Relaxed structures: ScInN2

In ScInN2, a fraction x of the In atoms was replaced by Al. Every composition used one cell of 8 atoms with 2 of these sites, and the atoms and the lattice relaxed.

ScAlN2 (Pmmn), relaxed in LDA (VASP):
{"group": "Pmmn", "origin": 2, "cell": {"a": 2.983, "b": 4.327, "c": 5.951}, "sites": [["Al", "2a", 0.25, 0.25, 0.3774], ["N", "2b", 0.25, 0.75, 0.3951], ["N", "2b", 0.25, 0.75, 0.8613], ["Sc", "2a", 0.25, 0.25, 0.8657]]}
